Relaxed structures: InGaPI

In InGaPI, every Ga atom was replaced by Al, Sc or Fe. Each began in the structure of InGaPI, and the atoms and the lattice relaxed within its symmetry.

InAlPI (P4mm), held on the lattice of InGaPI, relaxed in rev-vdW-DF2 (VASP):
{"group": "P4mm", "cell": {"a": 3.65, "c": 8.141}, "sites": [["Al", "1a", 0, 0, 0.1387], ["I", "1b", 0.5, 0.5, 0.7204], ["In", "1a", 0, 0, 0.4889], ["P", "1b", 0.5, 0.5, 0.1521]]}
